Relaxed structures: Cr2GaC

In Cr2GaC, one Ga atom in 8 was replaced by Hg or Pb. All runs used one cell of 32 atoms, in which the atoms and the lattice relaxed.

Hg substituting for Ga in Cr2GaC (P63/mmc), 1 in 8, spin-polarized, relaxed in r2SCAN:
{"group": "P-6m2", "cell": {"a": 5.859, "c": 12.56}, "sites": [["C", "2h", "1/3", "2/3", 0.2564], ["C", "6n", 0.3333, 0.1667, 0.2529], ["Cr", "2g", 0, 0, 0.3375], ["Cr", "2i", "2/3", "1/3", 0.1698], ["Cr", "6n", 0.1691, 0.3381, 0.173], ["Cr", "6n", 0.501, 0.0019, 0.3364], ["Ga", "1f", "2/3", "1/3", 0.5], ["Ga", "3j", 0.5004, 0.0007, 0], ["Ga", "3k", 0.1686, 0.3371, 0.5], ["Hg", "1a", 0, 0, 0]]}

Hg substituting for Ga in Cr2GaC (P63/mmc), 1 in 8, spin-polarized, relaxed in PBEsol:
{"group": "P-6m2", "cell": {"a": 5.686, "c": 12.496}, "sites": [["C", "2h", "1/3", "2/3", 0.2548], ["C", "6n", 0.3338, 0.1669, 0.2524], ["Cr", "2g", 0, 0, 0.3365], ["Cr", "2i", "2/3", "1/3", 0.1672], ["Cr", "6n", 0.1693, 0.3387, 0.1711], ["Cr", "6n", 0.5012, 0.0023, 0.3373], ["Ga", "1f", "2/3", "1/3", 0.5], ["Ga", "3j", 0.0009, 0.5004, 0], ["Ga", "3k", 0.1662, 0.3324, 0.5], ["Hg", "1a", 0, 0, 0]]}

Hg substituting for Ga in Cr2GaC (P63/mmc), 1 in 8, spin-polarized, relaxed in r2SCAN+rVV10 (doubtful):
{"group": "P-6m2", "cell": {"a": 5.838, "c": 12.64}, "sites": [["C", "2h", "1/3", "2/3", 0.2579], ["C", "6n", 0.3345, 0.1672, 0.2506], ["Cr", "2g", 0, 0, 0.3307], ["Cr", "2i", "2/3", "1/3", 0.1628], ["Cr", "6n", 0.1707, 0.3413, 0.1715], ["Cr", "6n", 0.503, 0.006, 0.3395], ["Ga", "1f", "2/3", "1/3", 0.5], ["Ga", "3j", 0.0028, 0.5014, 0], ["Ga", "3k", 0.1642, 0.3284, 0.5], ["Hg", "1a", 0, 0, 0]]}

Hg substituting for Ga in Cr2GaC (P63/mmc), 1 in 8, spin-polarized, relaxed in HISS (doubtful):
{"group": "P-6m2", "cell": {"a": 6.034, "c": 13.221}, "sites": [["C", "2h", "1/3", "2/3", 0.2566], ["C", "6n", 0.3334, 0.1667, 0.2523], ["Cr", "2g", 0, 0, 0.3373], ["Cr", "2i", "2/3", "1/3", 0.1674], ["Cr", "6n", 0.1704, 0.3408, 0.1702], ["Cr", "6n", 0.5009, 0.0018, 0.3394], ["Ga", "1f", "2/3", "1/3", 0.5], ["Ga", "3j", 0.5008, 0.0017, 0], ["Ga", "3k", 0.1651, 0.3302, 0.5], ["Hg", "1a", 0, 0, 0]]}

Pb substituting for Ga in Cr2GaC (P63/mmc), 1 in 8, spin-polarized, relaxed in r2SCAN:
{"group": "P-6m2", "cell": {"a": 5.899, "c": 12.514}, "sites": [["C", "2h", "1/3", "2/3", 0.2567], ["C", "6n", 0.3344, 0.1672, 0.2537], ["Cr", "2g", 0, 0, 0.3355], ["Cr", "2i", "2/3", "1/3", 0.17], ["Cr", "6n", 0.1696, 0.3392, 0.1742], ["Cr", "6n", 0.5011, 0.0022, 0.3368], ["Ga", "1f", "2/3", "1/3", 0.5], ["Ga", "3j", 0.0029, 0.5015, 0], ["Ga", "3k", 0.1654, 0.3309, 0.5], ["Pb", "1a", 0, 0, 0]]}

Pb substituting for Ga in Cr2GaC (P63/mmc), 1 in 8, spin-polarized, relaxed in PBEsol:
{"group": "P-6m2", "cell": {"a": 5.74, "c": 12.414}, "sites": [["C", "2h", "1/3", "2/3", 0.2569], ["C", "6n", 0.3338, 0.1669, 0.2521], ["Cr", "2g", 0, 0, 0.3356], ["Cr", "2i", "2/3", "1/3", 0.1668], ["Cr", "6n", 0.1706, 0.3411, 0.1719], ["Cr", "6n", 0.5023, 0.0047, 0.3368], ["Ga", "1f", "2/3", "1/3", 0.5], ["Ga", "3j", 0.0047, 0.5024, 0], ["Ga", "3k", 0.1658, 0.3315, 0.5], ["Pb", "1a", 0, 0, 0]]}

Pb substituting for Ga in Cr2GaC (P63/mmc), 1 in 8, spin-polarized, relaxed in r2SCAN+rVV10 (doubtful):
{"group": "P-6m2", "cell": {"a": 5.88, "c": 12.657}, "sites": [["C", "2h", "1/3", "2/3", 0.2564], ["C", "6n", 0.3342, 0.1671, 0.2514], ["Cr", "2g", 0, 0, 0.336], ["Cr", "2i", "2/3", "1/3", 0.1632], ["Cr", "6n", 0.1707, 0.3415, 0.1698], ["Cr", "6n", 0.5023, 0.0046, 0.3379], ["Ga", "1f", "2/3", "1/3", 0.5], ["Ga", "3j", 0.0046, 0.5023, 0], ["Ga", "3k", 0.1664, 0.3328, 0.5], ["Pb", "1a", 0, 0, 0]]}

Pb substituting for Ga in Cr2GaC (P63/mmc), 1 in 8, spin-polarized, relaxed in HSE06 (doubtful):
{"group": "P-6m2", "cell": {"a": 6.043, "c": 13.079}, "sites": [["C", "2h", "1/3", "2/3", 0.2547], ["C", "6n", 0.3339, 0.1669, 0.2523], ["Cr", "2g", 0, 0, 0.3371], ["Cr", "2i", "2/3", "1/3", 0.1661], ["Cr", "6n", 0.1699, 0.3397, 0.1689], ["Cr", "6n", 0.5009, 0.0018, 0.3389], ["Ga", "1f", "2/3", "1/3", 0.5], ["Ga", "3j", 0.0013, 0.5007, 0], ["Ga", "3k", 0.1655, 0.331, 0.5], ["Pb", "1a", 0, 0, 0]]}

Pb substituting for Ga in Cr2GaC (P63/mmc), 1 in 8, spin-polarized, relaxed in HISS (doubtful):
{"group": "P-6m2", "cell": {"a": 6.044, "c": 13.204}, "sites": [["C", "2h", "1/3", "2/3", 0.2549], ["C", "6n", 0.3338, 0.1669, 0.2525], ["Cr", "2g", 0, 0, 0.337], ["Cr", "2i", "2/3", "1/3", 0.1668], ["Cr", "6n", 0.1696, 0.3393, 0.1698], ["Cr", "6n", 0.5009, 0.0019, 0.3387], ["Ga", "1f", "2/3", "1/3", 0.5], ["Ga", "3j", 0.0025, 0.5012, 0], ["Ga", "3k", 0.1641, 0.3282, 0.5], ["Pb", "1a", 0, 0, 0]]}
